Relaxed structures: YScSe2

In YScSe2, one Se atom in 16 (next to 2 Sc and 4 Y) was replaced by P, Cl or Te. All runs used one cell of 32 atoms, in which the atoms and the lattice relaxed.

YScSe2 (P4/mmm), relaxed in PBEsol (our DFT code):
{"group": "P4/mmm", "cell": {"a": 3.935, "c": 5.564}, "sites": [["Sc", "1d", 0.5, 0.5, 0.5], ["Se", "1b", 0, 0, 0.5], ["Se", "1c", 0.5, 0.5, 0], ["Y", "1a", 0, 0, 0]]}

YScSe2 (P4/mmm), relaxed in SOGGA (VASP):
{"group": "P4/mmm", "cell": {"a": 3.922, "c": 5.546}, "sites": [["Sc", "1d", 0.5, 0.5, 0.5], ["Se", "1b", 0, 0, 0.5], ["Se", "1c", 0.5, 0.5, 0], ["Y", "1a", 0, 0, 0]]}

YScSe2 (P4/mmm), relaxed in HSE06 (our DFT code):
{"group": "P4/mmm", "cell": {"a": 3.966, "c": 5.608}, "sites": [["Sc", "1d", 0.5, 0.5, 0.5], ["Se", "1b", 0, 0, 0.5], ["Se", "1c", 0.5, 0.5, 0], ["Y", "1a", 0, 0, 0]]}

P substituting for Se (next to 2 Sc and 4 Y) in YScSe2 (P4/mmm), 1 in 16, relaxed in r2SCAN (our DFT code):
{"group": "I4/mmm", "cell": {"a": 11.255, "c": 11.271}, "sites": [["P", "2a", 0, 0, 0], ["Sc", "4d", 0, 0.5, 0.25], ["Sc", "4e", 0, 0, 0.2285], ["Sc", "8f", 0.25, 0.25, 0.25], ["Se", "2b", 0, 0, 0.5], ["Se", "4c", 0, 0.5, 0], ["Se", "8h", 0.2496, 0.2496, 0.5], ["Se", "16n", 0, 0.25, 0.2503], ["Y", "8i", 0, 0.2404, 0], ["Y", "8j", 0, 0.2514, 0.5]]}

P substituting for Se (next to 2 Sc and 4 Y) in YScSe2 (P4/mmm), 1 in 16, relaxed in PBEsol (our DFT code):
{"group": "I4/mmm", "cell": {"a": 11.117, "c": 11.131}, "sites": [["P", "2a", 0, 0, 0], ["Sc", "4d", 0, 0.5, 0.25], ["Sc", "4e", 0, 0, 0.2311], ["Sc", "8f", 0.25, 0.25, 0.25], ["Se", "2b", 0, 0, 0.5], ["Se", "4c", 0, 0.5, 0], ["Se", "8h", 0.2498, 0.2498, 0.5], ["Se", "16n", 0, 0.2498, 0.2502], ["Y", "8i", 0, 0.2417, 0], ["Y", "8j", 0, 0.2512, 0.5]]}

P substituting for Se (next to 2 Sc and 4 Y) in YScSe2 (P4/mmm), 1 in 16, relaxed in SOGGA (VASP):
{"group": "I4/mmm", "cell": {"a": 11.079, "c": 11.091}, "sites": [["P", "2a", 0, 0, 0], ["Sc", "4d", 0, 0.5, 0.25], ["Sc", "4e", 0, 0, 0.232], ["Sc", "8f", 0.25, 0.25, 0.25], ["Se", "2b", 0, 0, 0.5], ["Se", "4c", 0, 0.5, 0], ["Se", "8h", 0.2498, 0.2498, 0.5], ["Se", "16n", 0, 0.2499, 0.2502], ["Y", "8i", 0, 0.242, 0], ["Y", "8j", 0, 0.2511, 0.5]]}

P substituting for Se (next to 2 Sc and 4 Y) in YScSe2 (P4/mmm), 1 in 16, relaxed in HSE06 (our DFT code):
{"group": "I4/mmm", "cell": {"a": 11.208, "c": 11.223}, "sites": [["P", "2a", 0, 0, 0], ["Sc", "4d", 0, 0.5, 0.25], ["Sc", "4e", 0, 0, 0.2272], ["Sc", "8f", 0.25, 0.25, 0.25], ["Se", "2b", 0, 0, 0.5], ["Se", "4c", 0, 0.5, 0], ["Se", "8h", 0.2496, 0.2496, 0.5], ["Se", "16n", 0, 0.2499, 0.2503], ["Y", "8i", 0, 0.2403, 0], ["Y", "8j", 0, 0.2522, 0.5]]}

Cl substituting for Se (next to 2 Sc and 4 Y) in YScSe2 (P4/mmm), 1 in 16, relaxed in r2SCAN (our DFT code):
{"group": "I4/mmm", "cell": {"a": 11.245, "c": 11.292}, "sites": [["Cl", "2a", 0, 0, 0], ["Sc", "4d", 0, 0.5, 0.25], ["Sc", "4e", 0, 0, 0.2712], ["Sc", "8f", 0.25, 0.25, 0.25], ["Se", "2b", 0, 0, 0.5], ["Se", "4c", 0, 0.5, 0], ["Se", "8h", 0.2491, 0.2491, 0], ["Se", "16n", 0, 0.2479, 0.2489], ["Y", "8i", 0, 0.2579, 0], ["Y", "8j", 0, 0.2493, 0.5]]}

Cl substituting for Se (next to 2 Sc and 4 Y) in YScSe2 (P4/mmm), 1 in 16, relaxed in PBEsol (our DFT code):
{"group": "I4/mmm", "cell": {"a": 11.103, "c": 11.153}, "sites": [["Cl", "2a", 0, 0, 0], ["Sc", "4d", 0, 0.5, 0.25], ["Sc", "4e", 0, 0, 0.2685], ["Sc", "8f", 0.25, 0.25, 0.25], ["Se", "2b", 0, 0, 0.5], ["Se", "4c", 0, 0.5, 0], ["Se", "8h", 0.2494, 0.2494, 0], ["Se", "16n", 0, 0.2483, 0.2492], ["Y", "8i", 0, 0.2555, 0], ["Y", "8j", 0, 0.2495, 0.5]]}

Cl substituting for Se (next to 2 Sc and 4 Y) in YScSe2 (P4/mmm), 1 in 16, relaxed in SOGGA (VASP):
{"group": "I4/mmm", "cell": {"a": 11.065, "c": 11.111}, "sites": [["Cl", "2a", 0, 0, 0], ["Sc", "4d", 0, 0.5, 0.25], ["Sc", "4e", 0, 0, 0.2674], ["Sc", "8f", 0.25, 0.25, 0.25], ["Se", "2b", 0, 0, 0.5], ["Se", "4c", 0, 0.5, 0], ["Se", "8h", 0.2495, 0.2495, 0], ["Se", "16n", 0, 0.2485, 0.2493], ["Y", "8i", 0, 0.255, 0], ["Y", "8j", 0, 0.2496, 0.5]]}

Cl substituting for Se (next to 2 Sc and 4 Y) in YScSe2 (P4/mmm), 1 in 16, relaxed in HSE06 (our DFT code):
{"group": "I4/mmm", "cell": {"a": 11.199, "c": 11.251}, "sites": [["Cl", "2a", 0, 0, 0], ["Sc", "4d", 0, 0.5, 0.25], ["Sc", "4e", 0, 0, 0.2735], ["Sc", "8f", 0.25, 0.25, 0.25], ["Se", "2b", 0, 0, 0.5], ["Se", "4c", 0, 0.5, 0], ["Se", "8h", 0.2489, 0.2489, 0], ["Se", "16n", 0, 0.2477, 0.2488], ["Y", "8i", 0, 0.2591, 0], ["Y", "8j", 0, 0.2489, 0.5]]}

Te substituting for Se (next to 2 Sc and 4 Y) in YScSe2 (P4/mmm), 1 in 16, relaxed in r2SCAN (our DFT code):
{"group": "I4/mmm", "cell": {"a": 11.342, "c": 11.299}, "sites": [["Sc", "4d", 0, 0.5, 0.25], ["Sc", "4e", 0, 0, 0.2652], ["Sc", "8f", 0.25, 0.25, 0.25], ["Se", "2b", 0, 0, 0.5], ["Se", "4c", 0, 0.5, 0], ["Se", "8h", 0.25, 0.25, 0.5], ["Se", "16n", 0, 0.2501, 0.25], ["Te", "2a", 0, 0, 0], ["Y", "8i", 0, 0.2607, 0], ["Y", "8j", 0, 0.249, 0.5]]}

Te substituting for Se (next to 2 Sc and 4 Y) in YScSe2 (P4/mmm), 1 in 16, relaxed in PBEsol (our DFT code):
{"group": "I4/mmm", "cell": {"a": 11.202, "c": 11.163}, "sites": [["Sc", "4d", 0, 0.5, 0.25], ["Sc", "4e", 0, 0, 0.2646], ["Sc", "8f", 0.25, 0.25, 0.25], ["Se", "2b", 0, 0, 0.5], ["Se", "4c", 0, 0.5, 0], ["Se", "8h", 0.2499, 0.2499, 0], ["Se", "16n", 0, 0.2499, 0.2499], ["Te", "2a", 0, 0, 0], ["Y", "8i", 0, 0.2606, 0], ["Y", "8j", 0, 0.2493, 0.5]]}

Te substituting for Se (next to 2 Sc and 4 Y) in YScSe2 (P4/mmm), 1 in 16, relaxed in SOGGA (VASP):
{"group": "I4/mmm", "cell": {"a": 11.163, "c": 11.125}, "sites": [["Sc", "4d", 0, 0.5, 0.25], ["Sc", "4e", 0, 0, 0.2642], ["Sc", "8f", 0.25, 0.25, 0.25], ["Se", "2b", 0, 0, 0.5], ["Se", "4c", 0, 0.5, 0], ["Se", "8h", 0.2499, 0.2499, 0], ["Se", "16n", 0, 0.2499, 0.2499], ["Te", "2a", 0, 0, 0], ["Y", "8i", 0, 0.2605, 0], ["Y", "8j", 0, 0.2493, 0.5]]}

Te substituting for Se (next to 2 Sc and 4 Y) in YScSe2 (P4/mmm), 1 in 16, relaxed in HSE06 (our DFT code):
{"group": "I4/mmm", "cell": {"a": 11.291, "c": 11.249}, "sites": [["Sc", "4d", 0, 0.5, 0.25], ["Sc", "4e", 0, 0, 0.2665], ["Sc", "8f", 0.25, 0.25, 0.25], ["Se", "2b", 0, 0, 0.5], ["Se", "4c", 0, 0.5, 0], ["Se", "8h", 0.2499, 0.2499, 0], ["Se", "16n", 0, 0.25, 0.2499], ["Te", "2a", 0, 0, 0], ["Y", "8i", 0, 0.2613, 0], ["Y", "8j", 0, 0.2488, 0.5]]}
